Relaxed structures: Cd4Zn2S5Te

Hydrostatic pressure was applied to Cd4Zn2S5Te. The atoms and the lattice relaxed at each pressure.

Cd4Zn2S5Te (P3m1), at 0.5 GPa, relaxed in PBE:
{"group": "P3m1", "cell": {"a": 4.153, "c": 20.349}, "sites": [["Cd", "1a", 0, 0, 0.5029], ["Cd", "1a", 0, 0, 0.9876], ["Cd", "1b", "1/3", "2/3", 0.6717], ["Cd", "1c", "2/3", "1/3", 0.3343], ["S", "1a", 0, 0, 0.6282], ["S", "1b", "1/3", "2/3", 0.2915], ["S", "1b", "1/3", "2/3", 0.7974], ["S", "1c", "2/3", "1/3", 0.4597], ["S", "1c", "2/3", "1/3", 0.9443], ["Te", "1a", 0, 0, 0.1267], ["Zn", "1b", "1/3", "2/3", 0.1768], ["Zn", "1c", "2/3", "1/3", 0.829]]}

Cd4Zn2S5Te (P3m1), at 1 GPa, relaxed in PBE:
{"group": "P3m1", "cell": {"a": 4.14, "c": 20.294}, "sites": [["Cd", "1a", 0, 0, 0.503], ["Cd", "1a", 0, 0, 0.9875], ["Cd", "1b", "1/3", "2/3", 0.6718], ["Cd", "1c", "2/3", "1/3", 0.3343], ["S", "1a", 0, 0, 0.6283], ["S", "1b", "1/3", "2/3", 0.2915], ["S", "1b", "1/3", "2/3", 0.7975], ["S", "1c", "2/3", "1/3", 0.4597], ["S", "1c", "2/3", "1/3", 0.9442], ["Te", "1a", 0, 0, 0.1266], ["Zn", "1b", "1/3", "2/3", 0.1768], ["Zn", "1c", "2/3", "1/3", 0.8289]]}

Cd4Zn2S5Te (P3m1), at 2 GPa, relaxed in PBE:
{"group": "P3m1", "cell": {"a": 4.116, "c": 20.189}, "sites": [["Cd", "1a", 0, 0, 0.5031], ["Cd", "1a", 0, 0, 0.9875], ["Cd", "1b", "1/3", "2/3", 0.6719], ["Cd", "1c", "2/3", "1/3", 0.3344], ["S", "1a", 0, 0, 0.6284], ["S", "1b", "1/3", "2/3", 0.2914], ["S", "1b", "1/3", "2/3", 0.7977], ["S", "1c", "2/3", "1/3", 0.4597], ["S", "1c", "2/3", "1/3", 0.944], ["Te", "1a", 0, 0, 0.1264], ["Zn", "1b", "1/3", "2/3", 0.1768], ["Zn", "1c", "2/3", "1/3", 0.8286]]}
